Relaxed structures: NiS

In NiS, every S atom was replaced by Se or Te. Each began in the structure of NiS, and the atoms and the lattice relaxed within its symmetry.

NiS (P63/mmc), relaxed in RPBE (VASP):
{"group": "P6_3/mmc", "cell": {"a": 3.475, "c": 5.259}, "sites": [["Ni", "2a", 0, 0, 0], ["S", "2d", "1/3", "2/3", 0.75]]}

NiSe (P63/mmc), relaxed in RPBE (VASP):
{"group": "P6_3/mmc", "cell": {"a": 3.73, "c": 5.293}, "sites": [["Ni", "2a", 0, 0, 0], ["Se", "2d", "1/3", "2/3", 0.75]]}

NiTe (P63/mmc), relaxed in RPBE (VASP):
{"group": "P6_3/mmc", "cell": {"a": 4.06, "c": 5.354}, "sites": [["Ni", "2a", 0, 0, 0], ["Te", "2d", "1/3", "2/3", 0.75]]}

NiTe (P63/mmc), relaxed in PBE (SIESTA):
{"group": "P6_3/mmc", "cell": {"a": 4.057, "c": 5.331}, "sites": [["Ni", "2a", 0, 0, 0], ["Te", "2d", "1/3", "2/3", 0.75]]}

NiSe (P63/mmc), held on the lattice of NiS, spin-polarized, relaxed in RPBE (VASP):
{"group": "P6_3/mmc", "cell": {"a": 3.475, "c": 5.259}, "sites": [["Ni", "2a", 0, 0, 0], ["Se", "2d", "1/3", "2/3", 0.75]]}

NiSe (P63/mmc), held on the lattice of NiS, spin-polarized, relaxed in r2SCAN (our DFT code):
{"group": "P6_3/mmc", "cell": {"a": 3.415, "c": 5.215}, "sites": [["Ni", "2a", 0, 0, 0], ["Se", "2d", "1/3", "2/3", 0.75]]}
